Relaxed structures: AgGaS2

In AgGaS2, every Ag atom was replaced by Na, Cu or Au. Each began in the structure of AgGaS2, and the atoms and the lattice relaxed within its symmetry.

AgGaS2 (I-42d), relaxed in r2SCAN (GPAW):
{"group": "I-42d", "cell": {"a": 5.772, "c": 10.428}, "sites": [["Ag", "4a", 0, 0, 0], ["Ga", "4b", 0, 0, 0.5], ["S", "8d", 0.212, 0.25, 0.625]]}

NaGaS2 (I-42d), relaxed in r2SCAN (GPAW):
{"group": "I-42d", "cell": {"a": 6.349, "c": 9.103}, "sites": [["Ga", "4b", 0, 0, 0.5], ["Na", "4a", 0, 0, 0], ["S", "8d", 0.1883, 0.25, 0.625]]}

NaGaS2 (I-42d), relaxed in HSE06 (VASP):
{"group": "I-42d", "cell": {"a": 6.288, "c": 9.328}, "sites": [["Ga", "4b", 0, 0, 0.5], ["Na", "4a", 0, 0, 0], ["S", "8d", 0.1865, 0.25, 0.625]]}

NaGaS2 (I-42d), held on the lattice of AgGaS2, relaxed in LDA (GPAW):
{"group": "I-42d", "cell": {"a": 5.591, "c": 10.504}, "sites": [["Ga", "4b", 0, 0, 0.5], ["Na", "4a", 0, 0, 0], ["S", "8d", 0.2068, 0.25, 0.625]]}

NaGaS2 (I-42d), held on the lattice of AgGaS2, relaxed in r2SCAN (GPAW):
{"group": "I-42d", "cell": {"a": 5.772, "c": 10.428}, "sites": [["Ga", "4b", 0, 0, 0.5], ["Na", "4a", 0, 0, 0], ["S", "8d", 0.1999, 0.25, 0.625]]}

NaGaS2 (I-42d), held on the lattice of AgGaS2, relaxed in HSE06 (VASP):
{"group": "I-42d", "cell": {"a": 5.766, "c": 10.457}, "sites": [["Ga", "4b", 0, 0, 0.5], ["Na", "4a", 0, 0, 0], ["S", "8d", 0.1971, 0.25, 0.625]]}
